Tetragonal Fe2ZrGe2 from first principles

Fe2ZrGe2 was modelled from Fe2ZrSi2 (I4/mmm) by replacing Si by Ge. Relaxed with PBEsol (VASP) in place of PBEsol (GPAW), this cell has proportions that differ by 7%, so its geometry is uncertain.

Method
PBEsol: plane-wave DFT (GPAW), gave the structure
PET-OMat-S: machine-learned potential, relaxed for itself
r2SCAN: meta-GGA DFT (VASP), at the PBEsol geometry

Computing times, on virtual CPUs of a shared Intel Xeon server
Method | k-points | One run
PBEsol (GPAW) | 10×10×10 | 2.5 min on 6 CPUs
r2SCAN (VASP) | 10×10×10 | not given
PET-OMat-S | n/a | under 1 s on 1 CPU
One run is the wall time to compute the 5-atom cell from scratch, at fixed geometry with those k-points, plus any analysis of its bands, orbitals and charges, which differs between methods.

The density of states is a broadened average over interpolated bands, and can be 20% or more from the value at the Fermi level itself. Bulk Fe2ZrGe2 was computed with parallel spins. At its relaxed geometry under PBEsol, the lower of two antiparallel starts ends within 15 meV per magnetic atom, so the true order is left open.

Structure
{"space_group": "I4/mmm (No. 139)", "abc_angstrom": [3.792, 3.792, 10.102], "angles": [90, 90, 90], "sites": [["Ge", "4e", 0, 0, 0.3797], ["Fe", "4d", 0, 0.5, 0.25], ["Zr", "2a", 0, 0, 0]]}

Properties
Property | PBEsol | PET-OMat-S | r2SCAN
Formation energy (eV/atom) | −0.421 | −0.339 | n/a
Spin moment per atom (μB) | 0.40 | n/a | 0.96
Volume per atom (Å³) | 14.53 | 14.97 | n/a
Bulk modulus (GPa) | n/a | 154 | n/a
Density of states at E_F (states/eV per atom) | 1.02 | n/a | 0.57

It has no band gap in PBEsol, and the states at the Fermi level are mainly Fe d. In VASP, PBEsol converged to another spin state.

Stability
At 0 K, PET-OMat-S finds no imaginary vibration in a supercell of 40 atoms.